Relaxed structures from a DFT study of Sn on Se's site in As2Se3 (P21/c)

They can include metastable forms and reference structures, such as a clean host or a free molecule. Learned potentials proposed many of the starting structures, and made any amorphous part.

A periodic cell (As24Se35Sn, charge +2), relaxed in r2SCAN+rVV10:
60
Lattice="0 9.9959 0 0.1042 0 12.0943 12.9675 0 0.0064" pbc="T T T"
As 3.829 6.765 0.04
As 12.451 6.638 0.096
As 8.144 6.736 0.183
Se 8.896 8.792 1.146
Se 0.213 8.682 1.154
Se 10.568 1.929 1.461
Se 1.839 2.037 1.487
Se 6.176 2.001 1.499
Se 3.98 8.785 1.459
Se 2.335 5.68 1.653
Se 10.887 5.82 1.784
Se 6.524 6.019 1.871
As 1.847 7.792 2.662
As 10.38 7.931 2.845
As 5.933 8.112 2.894
As 0.291 2.99 3.096
As 9.119 2.958 3.133
As 4.85 3.137 3.193
Se 8.548 0.882 4.213
Se 12.906 0.916 4.26
Se 4.027 1.12 4.265
Se 8.891 7.023 4.549
Se 1.843 4.127 4.696
Se 4.651 7.086 4.653
Se 6.455 3.844 4.845
Se 10.647 3.794 4.831
Sn 0.146 6.417 4.946
As 7.047 1.79 5.914
As 11.357 1.784 5.935
As 2.591 2.056 5.99
As 10.314 8.277 6.107
As 1.783 8.24 6.237
As 6.089 8.314 6.242
Se 11.225 6.196 7.086
Se 2.574 6.216 7.24
Se 6.687 6.206 7.233
Se 8.463 2.979 7.521
Se 12.74 3.047 7.529
Se 4.111 3.103 7.545
Se 8.95 9.005 7.94
Se 0.305 9.147 7.947
Se 4.622 9.149 7.97
As 8.253 6.887 8.927
As 4.139 7.005 8.927
As 12.731 7.035 8.916
As 7.055 1.967 9.237
As 11.365 1.968 9.249
As 2.69 2.047 9.257
Se 10.778 4.08 10.249
Se 2.104 4.144 10.278
Se 6.519 4.08 10.271
Se 11.204 7.92 10.593
Se 2.56 7.971 10.562
Se 6.895 7.975 10.633
Se 8.628 1.149 10.89
Se 4.256 1.23 10.927
Se 12.956 1.18 10.891
As 0.565 3.244 11.944
As 9.276 3.192 11.953
As 4.953 3.268 11.959

A periodic cell (As24Se35Sn, charge +4), relaxed in r2SCAN+rVV10:
60
Lattice="0 9.9959 0 0.1042 0 12.0943 12.9675 0 0.0064" pbc="T T T"
As 3.754 6.632 0.112
As 8.018 6.798 0.133
As 12.464 6.774 0.229
Se 0.271 8.818 1.245
Se 8.664 8.864 1.158
Se 1.907 2.033 1.322
Se 6.347 1.903 1.389
Se 10.639 2.085 1.417
Se 3.991 8.754 1.397
Se 2.256 5.752 1.82
Se 6.477 5.963 1.831
Se 10.875 5.986 1.898
As 1.967 7.977 2.726
As 10.238 8.12 2.824
As 5.932 8.041 2.877
As 0.519 2.983 3.037
As 9.119 3.023 3.048
As 4.944 2.948 3.088
Se 12.901 0.928 4.143
Se 4.282 0.868 4.156
Se 8.69 0.938 4.162
Se 2.22 3.79 4.637
Se 4.643 6.947 4.607
Se 8.86 7.098 4.594
Se 6.444 3.78 4.79
Se 10.564 3.817 4.913
Sn 12.826 5.391 5.616
As 7.105 1.749 5.857
As 2.802 1.794 5.858
As 11.458 1.792 5.878
As 6.007 8.182 6.185
As 10.217 8.346 6.199
As 2.12 8.57 6.488
Se 2.339 6.227 7.09
Se 6.592 6.17 7.297
Se 12.885 3.177 7.368
Se 10.881 6.352 7.429
Se 4.225 2.977 7.455
Se 8.473 3.002 7.453
Se 4.228 8.984 7.86
Se 8.708 9.149 7.917
Se 0.345 9.219 7.981
As 3.83 6.777 8.978
As 8.129 7.029 8.97
As 12.649 7.117 9.024
As 7.182 1.945 9.203
As 2.794 2.009 9.189
As 11.241 2.155 9.253
Se 6.566 4.031 10.217
Se 2.256 4.139 10.183
Se 10.833 4.3 10.244
Se 2.453 7.887 10.629
Se 6.676 8.046 10.659
Se 11.208 8.056 10.715
Se 8.974 1.259 10.756
Se 12.886 1.317 10.817
Se 4.327 1.17 10.862
As 5.044 3.186 11.922
As 0.632 3.342 11.852
As 9.332 3.334 11.926

A periodic cell (As24Se35Sn, charge -1, atomic moments summing to 0.5 μB), relaxed in r2SCAN+rVV10:
60
Lattice="0 9.9959 0 0.1042 0 12.0943 12.9675 0 0.0064" pbc="T T T"
As 12.452 6.733 0.11
As 3.958 6.817 0.071
As 8.211 6.752 0.129
Se 0.12 8.764 1.145
Se 4.643 8.855 1.121
Se 8.905 8.759 1.204
Se 10.505 1.956 1.489
Se 1.878 2.106 1.531
Se 6.149 2.11 1.516
Se 10.917 5.772 1.781
Se 6.661 5.915 1.844
Se 2.431 5.966 1.759
As 1.747 8.001 2.787
As 6.12 8.046 2.841
As 10.478 7.851 2.91
As 9.1 2.98 3.203
As 0.338 3.098 3.179
As 4.773 3.163 3.233
Se 8.481 0.875 4.212
Se 12.908 0.914 4.232
Se 4.113 1.042 4.218
Sn 0.093 6.667 4.529
Se 4.635 7.107 4.548
Se 8.983 6.932 4.59
Se 10.666 3.722 4.896
Se 6.398 3.852 4.882
Se 1.725 4.112 4.85
As 11.362 1.662 5.936
As 6.991 1.775 5.921
As 2.643 1.878 5.931
As 10.459 8.088 6.182
As 1.664 8.239 6.197
As 6.076 8.282 6.154
Se 6.705 6.218 7.2
Se 2.453 6.265 7.25
Se 11.051 6.052 7.307
Se 8.428 2.942 7.541
Se 12.733 2.912 7.548
Se 4.085 3.051 7.523
Se 8.945 9.045 7.874
Se 0.136 9.076 7.93
Se 4.613 9.164 7.883
As 8.292 6.952 8.878
As 12.597 6.958 8.938
As 4.068 7.055 8.896
As 2.698 2.013 9.237
As 11.365 1.884 9.289
As 6.99 1.967 9.256
Se 10.734 4.01 10.253
Se 2.098 4.122 10.253
Se 6.465 4.101 10.255
Se 11.132 7.94 10.627
Se 2.618 8.023 10.599
Se 6.917 7.988 10.599
Se 8.525 1.141 10.949
Se 4.254 1.243 10.936
Se 12.963 1.181 10.959
As 9.22 3.193 11.974
As 0.6 3.265 11.974
As 4.895 3.314 11.953

A periodic cell (As24Se35Sn, charge +1, atomic moments summing to 0.6 μB), relaxed in r2SCAN+rVV10:
60
Lattice="0 9.9959 0 0.1042 0 12.0943 12.9675 0 0.0064" pbc="T T T"
As 12.451 6.665 0.118
As 3.929 6.818 0.053
As 8.196 6.728 0.163
Se 0.185 8.684 1.189
Se 8.917 8.778 1.176
Se 4.361 8.855 1.245
Se 10.53 1.933 1.476
Se 1.857 2.04 1.479
Se 6.145 2.057 1.506
Se 2.39 5.77 1.648
Se 10.905 5.779 1.803
Se 6.61 5.983 1.86
As 1.774 7.772 2.74
As 6.046 8.115 2.843
As 10.411 7.888 2.863
As 0.327 3.002 3.092
As 9.102 2.951 3.17
As 4.827 3.194 3.203
Se 8.487 0.871 4.214
Se 12.929 0.929 4.263
Se 4.011 1.174 4.256
Se 8.936 6.98 4.572
Se 4.674 7.128 4.585
Se 1.875 4.134 4.678
Sn 0.166 6.525 4.776
Se 10.633 3.755 4.874
Se 6.439 3.852 4.872
As 11.331 1.722 5.936
As 7 1.779 5.927
As 2.595 2.08 5.998
As 10.364 8.201 6.161
As 1.735 8.266 6.238
As 6.103 8.305 6.197
Se 11.107 6.143 7.205
Se 2.528 6.243 7.232
Se 6.714 6.216 7.222
Se 8.434 2.946 7.542
Se 12.689 2.981 7.547
Se 4.113 3.123 7.555
Se 8.952 9.043 7.922
Se 4.629 9.171 7.915
Se 0.219 9.087 7.956
As 8.286 6.929 8.907
As 12.659 6.965 8.929
As 4.098 7.05 8.903
As 2.681 2.037 9.246
As 11.333 1.906 9.276
As 7.011 1.958 9.262
Se 10.749 4.03 10.255
Se 2.07 4.132 10.252
Se 6.482 4.09 10.263
Se 11.184 7.915 10.617
Se 2.595 8.001 10.581
Se 6.931 7.982 10.637
Se 8.562 1.131 10.933
Se 4.238 1.228 10.916
Se 12.947 1.153 10.917
As 0.562 3.232 11.937
As 4.908 3.281 11.946
As 9.24 3.181 11.966

A periodic cell (As24Se35Sn, charge +3, atomic moments summing to 0.6 μB), relaxed in r2SCAN+rVV10:
60
Lattice="0 9.9959 0 0.1042 0 12.0943 12.9675 0 0.0064" pbc="T T T"
As 3.78 6.664 0.041
As 8.089 6.795 0.155
As 12.516 6.786 0.224
Se 0.312 8.85 1.212
Se 8.761 8.846 1.188
Se 1.918 2.044 1.337
Se 4.095 8.758 1.345
Se 6.32 1.919 1.401
Se 10.608 2.081 1.434
Se 2.295 5.803 1.781
Se 6.525 5.942 1.833
Se 10.983 5.983 1.932
As 2.043 8.038 2.675
As 5.979 8.005 2.902
As 10.323 8.102 2.866
As 4.908 2.945 3.107
As 0.526 2.987 3.055
As 9.083 3.01 3.073
Se 12.859 0.932 4.137
Se 4.28 0.853 4.168
Se 8.633 0.915 4.165
Se 4.646 6.984 4.621
Se 8.928 7.068 4.599
Se 2.21 3.767 4.665
Se 6.413 3.775 4.809
Se 10.532 3.801 4.911
Sn 12.846 5.424 5.62
As 7.078 1.743 5.878
As 2.776 1.75 5.876
As 11.407 1.773 5.88
As 6.025 8.251 6.211
As 10.281 8.31 6.21
As 1.595 8.432 6.216
Se 2.277 6.31 7.07
Se 6.669 6.195 7.258
Se 12.841 3.13 7.38
Se 10.88 6.295 7.441
Se 4.182 2.963 7.464
Se 8.448 2.99 7.476
Se 4.463 9.066 7.899
Se 8.778 9.137 7.92
Se 0.186 9.216 7.995
As 3.896 6.943 8.853
As 8.16 7.028 8.962
As 12.612 7.115 9.053
As 7.139 1.937 9.222
As 2.767 1.989 9.205
As 11.259 2.13 9.253
Se 6.541 4.04 10.221
Se 2.217 4.126 10.185
Se 10.827 4.268 10.251
Se 2.504 7.947 10.574
Se 6.752 8.032 10.693
Se 8.896 1.243 10.794
Se 12.871 1.29 10.836
Se 11.189 8.052 10.759
Se 4.313 1.175 10.88
As 5.023 3.202 11.927
As 0.631 3.328 11.852
As 9.312 3.317 11.928

A periodic cell (As24Se35Sn, charge -2), relaxed in r2SCAN+rVV10:
60
Lattice="0 9.9959 0 0.1042 0 12.0943 12.9675 0 0.0064" pbc="T T T"
As 4.138 6.975 0.026
As 12.491 6.747 0.188
Se 8.543 8.792 1.013
Se 0.241 8.734 1.296
Se 1.973 2.064 1.438
Se 10.63 2.09 1.403
Se 6.318 2.074 1.454
Se 4.112 8.833 1.54
Se 10.794 5.946 1.764
Se 1.981 5.567 1.949
Se 6.484 5.916 1.903
As 10.179 8.098 2.68
As 5.964 8.049 2.927
As 1.612 7.635 2.986
As 9.241 3.144 3.119
As 4.879 3.076 3.166
As 0.628 3.196 3.158
Se 8.65 1.011 4.097
Se 4.343 0.937 4.19
Se 12.963 0.975 4.174
Se 8.914 7.154 4.504
Se 4.742 6.998 4.73
Se 12.877 7.006 4.73
Se 2.234 3.833 4.837
Se 10.8 3.902 4.79
Se 6.431 3.874 4.863
As 7.125 1.794 5.826
As 11.44 1.797 5.839
As 2.777 1.746 5.896
As 10.478 8.382 6.009
As 1.446 8.303 6.121
As 6.2 8.267 6.238
Se 2.211 6.289 7.182
Se 6.907 6.276 7.322
Sn 10.623 5.985 7.433
Se 4.189 2.965 7.507
Se 8.515 2.998 7.458
Se 12.893 2.982 7.467
Se 4.52 9.144 7.788
Se 8.99 9.263 7.779
Se 0.084 9.142 7.927
As 3.911 7.02 8.749
As 8.604 7.172 8.876
As 12.646 7.009 9.029
As 2.809 1.926 9.24
As 7.136 1.925 9.158
As 11.466 2.016 9.192
Se 6.509 4.04 10.156
Se 2.256 4.081 10.193
Se 10.865 4.149 10.202
Se 2.661 8.045 10.572
Se 11.214 8.012 10.707
Se 8.736 1.196 10.816
Se 6.19 7.752 10.814
Se 4.366 1.155 10.937
Se 12.989 1.23 10.905
As 5.008 3.25 11.917
As 0.723 3.308 11.921
As 9.316 3.263 11.891
As 7.953 6.721 12.09

A periodic cell (As24Se35Sn, charge -1, atomic moments summing to 0.6 μB), relaxed in r2SCAN+rVV10:
60
Lattice="0 9.9959 0 0.1042 0 12.0943 12.9675 0 0.0064" pbc="T T T"
As 7.809 6.698 0.029
As 12.516 6.715 0.196
Se 8.562 8.771 0.994
Se 0.211 8.744 1.254
Se 1.969 2.058 1.462
Se 6.339 2.079 1.459
Se 10.609 2.137 1.475
Se 4.095 8.87 1.491
Se 10.818 5.923 1.765
Se 2.054 5.62 1.914
Se 6.435 5.934 1.915
As 10.199 8.086 2.641
As 1.641 7.689 2.928
As 5.923 8.083 2.906
As 4.884 3.056 3.171
As 0.655 3.228 3.16
As 9.206 3.206 3.181
Se 8.667 1.062 4.137
Se 4.34 0.928 4.202
Se 12.909 1.047 4.174
Se 8.883 7.125 4.435
Se 4.681 7.026 4.693
Se 12.956 6.985 4.687
Se 2.26 3.841 4.846
Se 6.423 3.869 4.869
Se 10.794 3.973 4.882
As 2.778 1.751 5.901
As 7.116 1.8 5.86
As 11.433 1.856 5.886
As 10.44 8.345 5.908
As 1.497 8.278 6.093
As 6.156 8.255 6.211
Se 6.832 6.217 7.246
Se 2.237 6.265 7.169
Sn 10.678 6.08 7.435
Se 4.197 2.96 7.51
Se 8.511 2.992 7.496
Se 12.881 3.035 7.508
Se 4.528 9.112 7.811
Se 8.987 9.117 7.772
Se 0.074 9.076 7.885
As 3.913 6.988 8.759
As 8.525 7.014 8.818
As 12.724 6.957 9.02
As 2.822 1.924 9.245
As 7.126 1.94 9.209
As 11.463 2.014 9.223
Se 2.262 4.065 10.214
Se 6.512 4.069 10.173
Se 10.894 4.144 10.232
Se 2.636 8.044 10.554
Se 11.233 7.932 10.667
Se 6.22 7.822 10.821
Se 4.379 1.161 10.94
Se 8.741 1.216 10.856
Se 12.993 1.217 10.92
As 0.718 3.288 11.935
As 5.018 3.251 11.927
As 9.321 3.288 11.921
As 4.236 7.002 12.093

A periodic cell (As48Se71Sn, charge -2), relaxed in r2SCAN+rVV10:
120
Lattice="0.1042 9.9959 12.0943 -0.1042 9.9959 -12.0943 -12.9675 9.9959 -0.0064" pbc="T T T"
Se -2.5 11.964 -10.668
Se -6.418 15.892 -10.274
As -11.389 18.004 -9.237
As -3.909 12.953 -8.933
Se -4.549 10.853 -7.916
Se -0.134 10.955 -7.925
Se -12.846 17.009 -7.546
Se -8.374 16.969 -7.519
Se -6.657 13.802 -7.247
Se -2.386 13.777 -7.244
As -6.045 11.74 -6.198
As -1.646 11.727 -6.211
As -10.365 21.7 -6.175
As -11.426 18.229 -5.959
As -6.939 18.205 -5.951
As -2.788 8.266 -5.949
Se -2.143 6.221 -4.873
Se -10.811 16.182 -4.904
Se -6.263 16.181 -4.884
Sn -2.359 16.048 -4.824
Se -0.252 12.943 -4.59
Se -8.977 12.976 -4.6
Se -4.637 12.957 -4.598
Se -8.957 22.915 -4.559
Se -8.545 19.054 -4.292
Se -4.278 19.2 -4.285
Se -4.29 9.121 -4.213
Se -12.912 19.105 -4.22
As -9.12 16.933 -3.334
As -4.559 17.008 -3.321
As -4.849 7.006 -3.194
As -0.548 7.004 -3.207
As -0.542 17.021 -3.009
As -10.387 11.987 -2.851
As -6.053 11.975 -2.866
As -1.697 11.975 -2.869
As -6.032 21.946 -2.877
As -10.345 21.897 -2.823
Se -2.318 4.095 -1.864
Se -10.935 14.12 -1.869
Se -6.66 14.101 -1.894
Se -2.282 14.112 -1.888
Se -10.945 24.038 -1.866
Se -10.447 18.003 -1.573
Se -6.288 8.002 -1.492
Se -1.903 8.015 -1.463
Se -2.031 17.992 -1.352
Se -0.109 1.221 -1.197
Se -8.8 11.205 -1.19
Se -4.454 11.228 -1.21
Se -0.173 11.193 -1.151
Se -6.836 17.865 -1.223
Se -4.446 21.166 -1.226
Se -8.768 21.137 -1.146
As -3.828 13.29 -0.164
As -3.811 3.215 -0.138
As -12.448 13.287 -0.141
As -8.16 13.268 -0.146
As -8.137 23.217 -0.136
As -12.46 23.251 -0.132
As -8.884 16.981 0.013
As -0.498 6.717 0.13
As -4.838 6.781 0.079
As -5.194 16.698 0.081
As -0.607 16.785 0.167
As -9.131 26.746 0.161
Se -4.223 8.829 1.123
Se -8.502 8.795 1.223
Se -4.461 18.734 1.165
Se -12.862 28.812 1.229
Se -12.823 18.714 1.251
Se -6.75 12.034 1.447
Se -11.061 12.042 1.452
Se -2.45 12.072 1.451
Se -9.051 18.794 1.538
Se -11.082 22.01 1.468
Se -6.738 21.995 1.459
Se -2.113 5.896 1.782
Se -10.995 15.623 1.925
Se -6.609 15.894 1.948
Se -2.128 15.92 1.89
Se -10.684 25.887 1.859
As -2.622 8.033 2.796
As -2.813 18.042 2.788
As -6.882 7.998 2.855
As -7.195 18.014 2.944
As -11.436 17.654 2.983
As -8.193 13.002 3.191
As -3.85 13.102 3.18
As -12.379 13.154 3.19
As -12.501 23.006 3.191
As -8.129 23.015 3.185
Se -8.728 10.868 4.193
Se -0.16 10.894 4.18
Se -4.412 10.964 4.153
Se -8.733 20.907 4.208
Se -4.011 7.1 4.536
Se -4.137 17.047 4.59
Se -8.465 16.971 4.735
Se -2.249 13.842 4.831
Se -10.913 23.782 4.845
Se -0.081 6.851 4.897
Se -10.771 13.801 4.874
Se -6.617 13.794 4.864
As -5.933 11.74 5.893
As -1.671 11.75 5.896
As -10.276 21.735 5.914
As -2.608 8.479 6.074
As -11.535 18.206 6.228
As -7.024 18.237 6.229
Se -10.771 16.207 7.341
Se -6.322 16.191 7.26
Se -4.548 12.998 7.493
Se -0.227 12.99 7.48
Se -8.518 19.081 7.943
Se -12.842 19.136 8.025
As -9.123 16.965 8.934
As -1.599 11.981 9.229
Se -6.537 14.065 10.228
Se -10.422 17.995 10.699

A periodic cell (As48Se71Sn, charge -2), relaxed in r2SCAN+rVV10:
120
Lattice="0.1042 9.9959 12.0943 -0.1042 9.9959 -12.0943 -12.9675 9.9959 -0.0064" pbc="T T T"
Se -2.501 11.967 -10.663
Se -6.413 15.9 -10.274
As -11.385 18.01 -9.235
As -3.909 12.961 -8.937
Se -4.538 10.863 -7.907
Se -0.14 10.963 -7.912
Se -12.845 17.027 -7.547
Se -8.369 16.98 -7.515
Se -6.675 13.808 -7.238
Se -2.397 13.797 -7.245
As -6.048 11.744 -6.203
As -1.66 11.744 -6.209
As -10.365 21.705 -6.18
As -11.423 18.238 -5.959
As -2.789 8.258 -5.942
As -6.929 18.198 -5.932
Se -2.131 6.212 -4.875
Se -10.788 16.187 -4.926
Se -6.273 16.173 -4.868
Sn -2.398 16.014 -4.779
Se -0.254 12.934 -4.582
Se -8.982 12.977 -4.593
Se -4.637 12.95 -4.598
Se -8.958 22.917 -4.56
Se -8.547 19.058 -4.296
Se -4.241 19.171 -4.29
Se -4.286 9.114 -4.209
Se -12.918 19.095 -4.225
As -9.123 16.937 -3.33
As -4.552 17 -3.314
As -4.849 7.002 -3.188
As -0.542 6.991 -3.21
As -0.538 17.007 -3.007
As -10.394 11.983 -2.852
As -6.055 11.968 -2.868
As -1.702 11.968 -2.871
As -6.037 21.936 -2.884
As -10.345 21.895 -2.831
Se -2.319 4.08 -1.859
Se -10.932 14.115 -1.861
Se -6.655 14.095 -1.891
Se -2.28 14.107 -1.883
Se -10.939 24.032 -1.862
Se -10.461 18.01 -1.577
Se -6.281 7.998 -1.489
Se -1.888 8.01 -1.465
Se -2.026 17.989 -1.364
Se -0.121 1.216 -1.19
Se -8.817 11.202 -1.18
Se -4.469 11.217 -1.204
Se -6.881 17.854 -1.202
Se -4.458 21.15 -1.23
Se -0.188 11.182 -1.147
Se -8.78 21.13 -1.146
As -3.834 13.283 -0.174
As -3.817 3.197 -0.142
As -12.451 13.279 -0.14
As -8.164 13.267 -0.15
As -12.467 23.243 -0.142
As -8.134 23.204 -0.136
As -8.896 16.99 0.011
As -0.491 6.716 0.142
As -4.832 6.786 0.086
As -5.213 16.698 0.088
As -0.604 16.788 0.17
As -9.133 26.752 0.162
Se -4.214 8.838 1.118
Se -8.484 8.797 1.219
Se -4.458 18.736 1.158
Se -12.851 28.816 1.221
Se -12.819 18.717 1.255
Se -6.749 12.043 1.449
Se -11.064 12.039 1.457
Se -2.456 12.075 1.45
Se -9.002 18.837 1.53
Se -11.094 22.01 1.467
Se -6.741 21.987 1.469
Se -2.111 5.898 1.784
Se -10.996 15.613 1.93
Se -2.144 15.922 1.87
Se -10.682 25.892 1.857
Se -6.619 15.901 1.956
As -2.63 8.032 2.799
As -2.815 18.041 2.787
As -6.873 8.003 2.862
As -11.402 17.67 2.966
As -7.184 18.031 2.951
As -8.192 13.011 3.186
As -3.853 13.115 3.175
As -12.387 13.159 3.185
As -12.509 23.011 3.188
As -8.135 23.015 3.183
Se -8.726 10.876 4.19
Se -0.163 10.898 4.181
Se -4.402 10.976 4.151
Se -8.736 20.909 4.216
Se -4.01 7.088 4.537
Se -4.129 17.038 4.59
Se -8.453 16.964 4.722
Se -0.039 6.914 4.838
Se -2.268 13.849 4.841
Se -10.926 23.786 4.846
Se -10.788 13.804 4.877
Se -6.627 13.8 4.871
As -5.93 11.745 5.885
As -1.676 11.756 5.893
As -10.281 21.744 5.912
As -2.58 8.445 6.065
As -11.508 18.226 6.225
As -7.015 18.234 6.23
Se -10.757 16.212 7.321
Se -6.308 16.188 7.251
Se -4.551 12.996 7.496
Se -0.231 12.986 7.486
Se -8.518 19.085 7.933
Se -12.85 19.122 8.017
As -9.126 16.972 8.931
As -1.601 11.967 9.228
Se -6.527 14.054 10.234
Se -10.425 18.001 10.701

A periodic cell (As48Se71Sn), relaxed in r2SCAN+rVV10:
120
Lattice="0.1042 9.9959 12.0943 -0.1042 9.9959 -12.0943 -12.9675 9.9959 -0.0064" pbc="T T T"
Se -2.532 12.053 -10.596
Se -6.447 15.893 -10.271
As -11.34 18.014 -9.265
As -3.936 13.1 -8.89
Se -0.21 10.938 -7.875
Se -4.452 10.966 -7.895
Se -12.746 17.005 -7.536
Se -8.441 17.005 -7.549
Se -6.693 13.791 -7.228
Se -2.287 13.891 -7.229
As -6.043 11.729 -6.199
As -1.704 11.817 -6.162
As -10.338 21.747 -6.171
As -2.714 8.247 -5.93
As -11.355 18.236 -5.938
As -7.056 18.236 -5.946
Se -2.058 6.197 -4.885
Se -10.707 16.186 -4.883
Se -6.473 16.167 -4.891
Se -8.958 12.954 -4.578
Se -4.673 12.951 -4.573
Se -0.311 13.055 -4.551
Sn -2.45 15.737 -4.565
Se -8.935 22.967 -4.57
Se -4.171 18.989 -4.292
Se -4.23 9.087 -4.21
Se -12.866 19.095 -4.221
Se -8.553 19.087 -4.208
As -4.819 6.967 -3.217
As -0.489 6.983 -3.215
As -4.919 16.938 -3.227
As -9.146 16.971 -3.206
As -0.349 16.833 -3.145
As -10.366 11.943 -2.852
As -6.066 11.947 -2.835
As -1.722 12 -2.818
As -6.014 21.945 -2.847
As -10.342 21.962 -2.846
Se -2.276 4.074 -1.865
Se -10.952 14.063 -1.857
Se -6.625 14.07 -1.841
Se -10.937 24.077 -1.844
Se -2.286 14.096 -1.749
Se -6.24 7.977 -1.509
Se -1.898 7.985 -1.491
Se -1.889 17.821 -1.521
Se -10.554 17.983 -1.481
Se -6.219 17.99 -1.449
Se -0.145 1.16 -1.175
Se -8.797 11.172 -1.171
Se -4.454 11.169 -1.197
Se -0.149 11.189 -1.174
Se -8.78 21.178 -1.174
Se -4.447 21.178 -1.166
As -3.805 3.259 -0.146
As -12.462 13.211 -0.136
As -8.147 13.227 -0.125
As -3.848 13.199 -0.083
As -12.438 23.228 -0.117
As -8.12 23.233 -0.135
As -0.506 6.744 0.104
As -4.841 6.752 0.095
As -9.163 16.74 0.114
As -4.809 16.74 0.133
As -0.491 16.715 0.14
As -9.107 26.748 0.126
Se -4.198 8.809 1.12
Se -8.466 8.806 1.172
Se -12.818 18.782 1.171
Se -8.51 18.786 1.174
Se -4.149 18.794 1.168
Se -12.819 28.778 1.171
Se -11.055 11.992 1.472
Se -6.744 11.999 1.475
Se -2.437 11.984 1.496
Se -11.053 21.984 1.477
Se -6.721 22.011 1.472
Se -2.037 5.905 1.796
Se -10.669 15.877 1.831
Se -6.336 15.895 1.847
Se -10.631 25.892 1.843
Se -2.019 15.876 1.865
As -6.897 8.016 2.839
As -2.657 8.011 2.819
As -11.271 17.982 2.848
As -6.928 18.009 2.841
As -2.587 18.002 2.842
As -12.441 13.036 3.19
As -8.141 13.012 3.206
As -3.828 13.021 3.222
As -12.472 22.992 3.2
As -8.153 23.008 3.186
Se -8.738 10.894 4.199
Se -4.402 10.898 4.207
Se -0.097 10.873 4.194
Se -8.73 20.887 4.183
Se -4.055 6.966 4.491
Se -12.665 16.968 4.585
Se -8.329 17.002 4.564
Se -4.011 17.019 4.569
Se -10.878 13.806 4.872
Se -6.575 13.783 4.882
Se -2.244 13.777 4.882
Se -10.899 23.777 4.867
As -5.911 11.727 5.925
As -1.617 11.7 5.916
As -10.248 21.722 5.91
As -2.582 8.106 6.101
As -11.278 18.235 6.188
As -6.929 18.232 6.16
Se -10.572 16.182 7.219
Se -6.269 16.178 7.199
Se -0.201 12.938 7.51
Se -4.513 12.964 7.522
Se -12.803 18.988 7.894
Se -8.434 19.08 7.879
As -9.007 16.968 8.9
As -1.603 11.941 9.24
Se -6.511 14.071 10.231
Se -10.376 17.996 10.628

A periodic cell (As48Se71Sn, charge +2), relaxed in r2SCAN+rVV10:
120
Lattice="0.1042 9.9959 12.0943 -0.1042 9.9959 -12.0943 -12.9675 9.9959 -0.0064" pbc="T T T"
Se -2.617 12.008 -10.656
Se -6.442 15.841 -10.23
As -11.469 17.988 -9.368
As -4.122 12.954 -9.009
Se -4.615 10.835 -7.992
Se -0.17 10.842 -7.935
Se -12.82 16.982 -7.591
Se -8.542 16.934 -7.545
Se -2.32 13.691 -7.4
Se -6.687 13.789 -7.23
As -6.189 11.644 -6.305
As -1.768 11.595 -6.298
As -10.348 21.732 -6.166
As -2.731 8.19 -5.96
As -11.43 18.217 -5.977
As -7.131 18.156 -5.965
Sn -3.05 14.824 -4.951
Se -2.058 6.158 -4.886
Se -10.812 16.174 -4.89
Se -6.483 16.144 -4.817
Se -4.657 12.584 -4.581
Se -8.957 12.96 -4.599
Se -0.611 13.026 -4.611
Se -8.949 22.969 -4.586
Se -4.233 9.024 -4.214
Se -8.602 19.039 -4.232
Se -12.919 19.094 -4.234
Se -4.409 19.176 -4.168
As -1.099 17.281 -3.825
As -4.779 6.91 -3.186
As -0.528 6.984 -3.199
As -9.243 16.943 -3.212
As -4.953 17.048 -3.167
As -10.346 11.945 -2.874
As -10.365 21.966 -2.873
As -6.07 21.969 -2.877
As -1.831 11.865 -2.754
As -6.24 11.834 -2.714
Se -2.304 4.112 -1.86
Se -6.641 14.047 -1.862
Se -10.917 14.051 -1.854
Se -10.977 24.078 -1.883
Se -2.404 14.021 -1.827
Se -2.038 18.043 -1.71
Se -10.606 17.978 -1.465
Se -6.148 7.927 -1.42
Se -1.94 7.972 -1.443
Se -6.358 17.964 -1.429
Se -0.176 1.192 -1.204
Se -8.728 11.165 -1.203
Se -0.158 11.175 -1.185
Se -8.818 21.182 -1.189
Se -4.493 21.203 -1.208
Se -4.588 11.088 -1.107
As -3.865 3.276 -0.194
As -8.16 23.25 -0.163
As -12.446 13.215 -0.148
As -8.156 13.234 -0.102
As -3.963 13.182 -0.095
As -0.58 16.745 -0.123
As -12.463 23.239 -0.149
As -0.521 6.738 0.144
As -9.22 16.729 0.133
As -4.884 16.725 0.112
As -9.167 26.717 0.098
As -4.76 6.724 0.212
Se -12.909 28.76 1.01
Se -4.184 18.78 1.109
Se -8.486 8.756 1.173
Se -12.886 18.789 1.215
Se -8.549 18.777 1.182
Se -4.135 8.729 1.382
Se -11.031 11.951 1.424
Se -11.07 22.004 1.442
Se -6.764 22 1.442
Se -6.767 11.996 1.491
Se -2.475 12.028 1.454
Se -2.054 15.878 1.644
Se -6.365 15.878 1.843
Se -10.741 25.872 1.763
Se -1.971 5.853 1.925
Se -10.727 15.889 1.863
As -2.591 17.969 2.748
As -6.949 17.998 2.836
As -6.97 7.941 2.867
As -11.288 18.012 2.863
As -2.451 7.964 2.974
As -12.412 12.966 3.149
As -8.178 13.019 3.216
As -3.845 13.044 3.212
As -12.475 23.028 3.168
As -8.171 23.041 3.158
Se -8.77 10.887 4.19
Se -4.388 10.917 4.212
Se -0.084 10.923 4.188
Se -8.718 20.912 4.165
Se -4.001 16.974 4.497
Se -8.322 16.984 4.578
Se -12.659 17.043 4.659
Se -2.239 13.858 4.825
Se -10.886 23.802 4.834
Se -3.687 6.993 4.949
Se -10.927 13.777 4.868
Se -6.605 13.791 4.876
As -5.932 11.735 5.908
As -1.594 11.814 5.897
As -10.267 21.746 5.883
As -11.132 18.235 6.173
As -6.908 18.197 6.182
As -2.489 8.519 6.495
Se -10.596 16.169 7.24
Se -6.272 16.151 7.241
Se -4.547 12.976 7.504
Se -0.186 13.021 7.513
Se -8.428 19.058 7.9
Se -12.566 19.2 7.9
As -9.014 16.938 8.899
As -1.614 12.001 9.209
Se -6.544 14.091 10.218
Se -10.454 17.938 10.593
